Relaxed structures: Ga2Se2Te

In Ga2Se2Te, a fraction x of the Se atoms was replaced by S. Every composition used one cell of 10 atoms with 4 of these sites, and the atoms and the lattice relaxed.

Ga2Se2Te (I41md), relaxed in mBEEF (VASP):
{"group": "I4_1md", "cell": {"a": 7.433, "c": 10.895}, "sites": [["Ga", "8b", 0, 0.2268, 0.7499], ["Se", "8b", 0, 0.2584, 0.9722], ["Te", "4a", 0, 0, 0.3562]]}

Ga4Se3STe2 (Cm), relaxed in LDA (CP2K):
{"group": "Cm", "cell": {"a": 12.447, "b": 7.151, "c": 7.151, "beta": 123.29}, "sites": [["Ga", "2a", 0.4987, 0.5, 0.7703], ["Ga", "2a", 0.4989, 0.5, 0.2232], ["Ga", "4b", 0.2502, 0.2771, 0.2505], ["S", "2a", 0.2812, 0.5, 0.0465], ["Se", "2a", 0.2679, 0.5, 0.5267], ["Se", "4b", 0.0199, 0.255, 0.0171], ["Te", "2a", 0.1564, 0, 0.6476], ["Te", "2a", 0.4057, 0, 0.3997]]}

Ga2SeSTe (Cc), relaxed in LDA (CP2K):
{"group": "Cc", "cell": {"a": 10.062, "b": 10.004, "c": 7.04, "beta": 133.21}, "sites": [["Ga", "4a", 0.2647, 0.4858, 0.5021], ["Ga", "4a", 0.4895, 0.2626, 0.5025], ["S", "4a", 0.4659, 0.4933, 0.4435], ["Se", "4a", 0.2316, 0.2424, 0.4696], ["Te", "4a", 0.4737, 0.1241, 0.1831]]}

Ga4SeS3Te2 (Cm), relaxed in LDA (CP2K):
{"group": "Cm", "cell": {"a": 12.16, "b": 7.055, "c": 7.037, "beta": 123.78}, "sites": [["Ga", "2a", 0.4992, 0.5, 0.7756], ["Ga", "2a", 0.4992, 0.5, 0.2195], ["Ga", "4b", 0.2473, 0.2753, 0.2468], ["S", "2a", 0.2752, 0.5, 0.0352], ["S", "4b", 0.0233, 0.2422, 0.0209], ["Se", "2a", 0.2622, 0.5, 0.5247], ["Te", "2a", 0.1616, 0, 0.6539], ["Te", "2a", 0.4107, 0, 0.4049]]}

Ga2S2Te (I41md), relaxed in mBEEF (VASP):
{"group": "I4_1md", "cell": {"a": 7.218, "c": 10.37}, "sites": [["Ga", "8b", 0, 0.2212, 0.7529], ["S", "8b", 0, 0.2642, 0.9727], ["Te", "4a", 0, 0, 0.3491]]}
